Relaxed structures: Sn2Pb3Si3

Films of Sn2Pb3Si3 with (11-20) faces were cut to different thicknesses. Each has the bulk's composition, and bare surfaces. The in-plane lattice was held at the bulk's, and all atoms relaxed.

The (11-20) surface of Sn2Pb3Si3 (P3m1), 4.4 Å film, relaxed in PBE:
16
Lattice="15.2113 0 0 0 7.6477 0 0 0 15.2079" pbc="T T F"
Pb 12.774 6.242 5.639
Pb 13.813 2.11 6.303
Si 15.205 7.117 6.752
Pb 1.904 5.111 7.281
Sn 4.888 6.676 7.286
Sn 11.338 4.162 7.445
Si 7.443 2.464 7.453
Si 8.691 0.533 7.571
Si 8.691 4.356 7.637
Sn 11.338 0.339 7.763
Si 7.443 6.288 7.755
Pb 1.904 1.287 7.927
Sn 4.888 2.852 7.921
Si 15.205 3.293 8.456
Pb 13.813 5.934 8.905
Pb 12.774 2.418 9.568

The (11-20) surface of Sn2Pb3Si3 (P3m1), 6.6 Å film, relaxed in PBE:
24
Lattice="15.2113 0 0 0 7.6477 0 0 0 17.4158" pbc="T T F"
Pb 13.983 1.458 6.036
Pb 11.999 5.993 6.117
Sn 10.989 2.558 6.173
Si 14.718 6.167 6.24
Pb 1.664 0.188 7.083
Sn 5.16 7.445 7.101
Si 8.97 1.404 7.474
Si 7.788 6.974 7.455
Pb 12.025 0.622 8.708
Si 14.853 1.914 8.708
Sn 5.033 2.313 8.708
Si 7.633 2.962 8.708
Sn 11.258 4.233 8.708
Pb 14.533 4.883 8.708
Si 8.715 5.145 8.708
Pb 3.579 5.326 8.708
Si 8.97 1.404 9.942
Si 7.788 6.974 9.961
Pb 1.664 0.188 10.333
Sn 5.16 7.445 10.315
Sn 10.989 2.558 11.243
Si 14.718 6.167 11.176
Pb 11.999 5.993 11.298
Pb 13.983 1.458 11.38
